Relaxed structures: TaNb2SbO10

In TaNb2SbO10, every Nb atom was replaced by P or Bi. Each began in the structure of TaNb2SbO10, and the atoms and the lattice relaxed within its symmetry.

TaBi2SbO10 (P4mm), held on the lattice of TaNb2SbO10, relaxed in PBEsol (VASP):
{"group": "P4mm", "cell": {"a": 5.266, "c": 9.426}, "sites": [["Bi", "1a", 0, 0, 0.816], ["Bi", "1b", 0.5, 0.5, 0.7104], ["O", "1a", 0, 0, 0.0246], ["O", "1b", 0.5, 0.5, 0.4963], ["O", "4d", 0.2383, 0.2383, 0.7229], ["O", "4d", 0.2511, 0.2511, 0.2577], ["Sb", "1a", 0, 0, 0.2247], ["Ta", "1b", 0.5, 0.5, 0.3056]]}
